Relaxed structures: Ga4N3P

In Ga4N3P, every Ga atom was replaced by Al or In. Each began in the structure of Ga4N3P, and the atoms and the lattice relaxed within its symmetry.

Ga4N3P (Cm), relaxed in r2SCAN (VASP):
{"group": "Cm", "cell": {"a": 12.432, "b": 3.357, "c": 5.808, "beta": 117.59}, "sites": [["Ga", "2a", 0.0184, 0.5, 0.8778], ["Ga", "2a", 0.2319, 0.5, 0.4055], ["Ga", "2a", 0.2518, 0, 0.9141], ["Ga", "2a", 0.4989, 0.5, 0.306], ["N", "2a", 0.1783, 0, 0.5096], ["N", "2a", 0.1966, 0.5, 0.0291], ["N", "2a", 0.4386, 0, 0.101], ["P", "2a", 0.4354, 0.5, 0.6069]]}

Ga4N3P (Cm), relaxed in PBEsol (VASP):
{"group": "Cm", "cell": {"a": 12.409, "b": 3.345, "c": 5.797, "beta": 117.56}, "sites": [["Ga", "2a", 0.0191, 0.5, 0.8792], ["Ga", "2a", 0.2315, 0.5, 0.4054], ["Ga", "2a", 0.2519, 0, 0.9138], ["Ga", "2a", 0.4988, 0.5, 0.3054], ["N", "2a", 0.1781, 0, 0.5094], ["N", "2a", 0.197, 0.5, 0.0294], ["N", "2a", 0.4385, 0, 0.1007], ["P", "2a", 0.4351, 0.5, 0.6067]]}

Ga4N3P (Cm), relaxed in LDA (GPAW):
{"group": "Cm", "cell": {"a": 12.431, "b": 3.351, "c": 5.802, "beta": 117.6}, "sites": [["Ga", "2a", 0.0017, 0, 0.6952], ["Ga", "2a", 0.2478, 0.5, 0.0866], ["Ga", "2a", 0.269, 0, 0.5947], ["Ga", "2a", 0.4803, 0, 0.1207], ["N", "2a", 0.0622, 0.5, 0.9001], ["N", "2a", 0.3018, 0, 0.97], ["N", "2a", 0.3219, 0.5, 0.4889], ["P", "2a", 0.0652, 0, 0.3936]]}

Al4N3P (Cm), relaxed in PBEsol (VASP):
{"group": "Cm", "cell": {"a": 12.064, "b": 3.296, "c": 5.699, "beta": 117.16}, "sites": [["Al", "2a", 0.0015, 0, 0.7002], ["Al", "2a", 0.2484, 0.5, 0.088], ["Al", "2a", 0.2735, 0, 0.5991], ["Al", "2a", 0.4781, 0, 0.1135], ["N", "2a", 0.0594, 0.5, 0.8959], ["N", "2a", 0.3009, 0, 0.9686], ["N", "2a", 0.3229, 0.5, 0.4932], ["P", "2a", 0.0654, 0, 0.3916]]}

Al4N3P (Cm), relaxed in LDA (GPAW):
{"group": "Cm", "cell": {"a": 11.995, "b": 3.275, "c": 5.662, "beta": 117.18}, "sites": [["Al", "2a", 0.0016, 0, 0.7002], ["Al", "2a", 0.2482, 0.5, 0.0877], ["Al", "2a", 0.2735, 0, 0.5989], ["Al", "2a", 0.478, 0, 0.1138], ["N", "2a", 0.0594, 0.5, 0.8963], ["N", "2a", 0.3009, 0, 0.9684], ["N", "2a", 0.3229, 0.5, 0.4929], ["P", "2a", 0.0655, 0, 0.3918]]}

In4N3P (Cm), relaxed in r2SCAN (VASP):
{"group": "Cm", "cell": {"a": 13.62, "b": 3.701, "c": 6.393, "beta": 117.46}, "sites": [["In", "2a", 0.0028, 0, 0.6937], ["In", "2a", 0.2476, 0.5, 0.0883], ["In", "2a", 0.2688, 0, 0.5952], ["In", "2a", 0.481, 0, 0.1237], ["N", "2a", 0.0614, 0.5, 0.8985], ["N", "2a", 0.3013, 0, 0.9703], ["N", "2a", 0.3216, 0.5, 0.4883], ["P", "2a", 0.0655, 0, 0.392]]}

In4N3P (Cm), relaxed in PBEsol (VASP):
{"group": "Cm", "cell": {"a": 13.582, "b": 3.684, "c": 6.37, "beta": 117.45}, "sites": [["In", "2a", 0.0196, 0.5, 0.8772], ["In", "2a", 0.2311, 0.5, 0.4048], ["In", "2a", 0.2524, 0, 0.9114], ["In", "2a", 0.497, 0.5, 0.306], ["N", "2a", 0.1782, 0, 0.5117], ["N", "2a", 0.1991, 0.5, 0.0301], ["N", "2a", 0.4383, 0, 0.1009], ["P", "2a", 0.4343, 0.5, 0.6078]]}

Al4N3P (Cm), held on the lattice of Ga4N3P, relaxed in r2SCAN (VASP):
{"group": "Cm", "cell": {"a": 12.432, "b": 3.357, "c": 5.809, "beta": 117.59}, "sites": [["Al", "2a", 0.2495, 0.5, 0.0847], ["Al", "2a", 0.2716, 0, 0.5981], ["Al", "2a", 0.4808, 0, 0.1162], ["Al", "2a", 0.4989, 0.5, 0.697], ["N", "2a", 0.0579, 0.5, 0.8951], ["N", "2a", 0.3046, 0, 0.9703], ["N", "2a", 0.322, 0.5, 0.4942], ["P", "2a", 0.0648, 0, 0.3944]]}

Al4N3P (Cm), held on the lattice of Ga4N3P, relaxed in PBEsol (VASP):
{"group": "Cm", "cell": {"a": 12.408, "b": 3.346, "c": 5.796, "beta": 117.56}, "sites": [["Al", "2a", 0.0005, 0, 0.3017], ["Al", "2a", 0.0203, 0.5, 0.8851], ["Al", "2a", 0.2279, 0.5, 0.402], ["Al", "2a", 0.2508, 0, 0.9147], ["N", "2a", 0.1777, 0, 0.5063], ["N", "2a", 0.1966, 0.5, 0.0304], ["N", "2a", 0.4414, 0, 0.1042], ["P", "2a", 0.4348, 0.5, 0.6055]]}
